Relaxed structures: CaZrSi2O7

In CaZrSi2O7, every Ca atom was replaced by Mg, Cd or Pb. Each began in the structure of CaZrSi2O7, and the atoms and the lattice relaxed within its symmetry.

CdZrSi2O7 (C2), relaxed in PBEsol (Quantum ESPRESSO):
{"group": "C2", "cell": {"a": 6.799, "b": 8.613, "c": 4.748, "beta": 102.69}, "sites": [["Cd", "2b", 0, 0.2952, 0.5], ["O", "2a", 0, 0.0551, 0], ["O", "4c", 0.1171, 0.5009, 0.7844], ["O", "4c", 0.1908, 0.8442, 0.7357], ["O", "4c", 0.2412, 0.6499, 0.2931], ["Si", "4c", 0.2128, 0.0074, 0.9145], ["Zr", "2b", 0, 0.6844, 0.5]]}

PbZrSi2O7 (C2), relaxed in HSE06 (VASP):
{"group": "C2", "cell": {"a": 7.061, "b": 8.817, "c": 4.695, "beta": 100.28}, "sites": [["O", "2a", 0, 0.0671, 0], ["O", "4c", 0.1379, 0.5045, 0.7771], ["O", "4c", 0.1722, 0.8482, 0.7459], ["O", "4c", 0.2185, 0.6377, 0.278], ["Pb", "2b", 0, 0.2909, 0.5], ["Si", "4c", 0.2077, 0.0077, 0.9237], ["Zr", "2b", 0, 0.6855, 0.5]]}

PbZrSi2O7 (C2), relaxed in PBEsol (Quantum ESPRESSO):
{"group": "C2", "cell": {"a": 7.056, "b": 8.782, "c": 4.696, "beta": 100.11}, "sites": [["O", "2a", 0, 0.0683, 0], ["O", "4c", 0.1365, 0.5033, 0.7736], ["O", "4c", 0.1749, 0.8472, 0.7443], ["O", "4c", 0.2168, 0.6402, 0.2743], ["Pb", "2b", 0, 0.2887, 0.5], ["Si", "4c", 0.2094, 0.0074, 0.9256], ["Zr", "2b", 0, 0.6861, 0.5]]}

PbZrSi2O7 (C2), relaxed in r2SCAN (VASP):
{"group": "C2", "cell": {"a": 7.072, "b": 8.793, "c": 4.698, "beta": 99.99}, "sites": [["O", "2a", 0, 0.0676, 0], ["O", "4c", 0.139, 0.5032, 0.7739], ["O", "4c", 0.174, 0.8484, 0.7459], ["O", "4c", 0.2162, 0.6393, 0.272], ["Pb", "2b", 0, 0.2886, 0.5], ["Si", "4c", 0.2086, 0.0077, 0.9265], ["Zr", "2b", 0, 0.6862, 0.5]]}

PbZrSi2O7 (C2), held on the lattice of CaZrSi2O7, relaxed in HSE06 (VASP):
{"group": "C2", "cell": {"a": 6.85, "b": 8.699, "c": 4.692, "beta": 101.67}, "sites": [["O", "2a", 0, 0.0677, 0], ["O", "4c", 0.1364, 0.501, 0.7656], ["O", "4c", 0.1803, 0.8486, 0.7445], ["O", "4c", 0.2109, 0.6418, 0.2625], ["Pb", "2b", 0, 0.2866, 0.5], ["Si", "4c", 0.2115, 0.0079, 0.9267], ["Zr", "2b", 0, 0.6864, 0.5]]}

PbZrSi2O7 (C2), held on the lattice of CaZrSi2O7, relaxed in PBEsol (Quantum ESPRESSO):
{"group": "C2", "cell": {"a": 6.834, "b": 8.67, "c": 4.698, "beta": 101.59}, "sites": [["O", "2a", 0, 0.0688, 0], ["O", "4c", 0.1357, 0.4993, 0.7604], ["O", "4c", 0.1839, 0.8481, 0.7422], ["O", "4c", 0.2075, 0.645, 0.2555], ["Pb", "2b", 0, 0.2834, 0.5], ["Si", "4c", 0.2138, 0.0076, 0.9292], ["Zr", "2b", 0, 0.6873, 0.5]]}

PbZrSi2O7 (C2), held on the lattice of CaZrSi2O7, relaxed in r2SCAN (VASP):
{"group": "C2", "cell": {"a": 6.862, "b": 8.682, "c": 4.693, "beta": 101.47}, "sites": [["O", "2a", 0, 0.0678, 0], ["O", "4c", 0.138, 0.4993, 0.7611], ["O", "4c", 0.1827, 0.8493, 0.7437], ["O", "4c", 0.2074, 0.6438, 0.2543], ["Pb", "2b", 0, 0.2836, 0.5], ["Si", "4c", 0.2127, 0.0079, 0.9298], ["Zr", "2b", 0, 0.6873, 0.5]]}
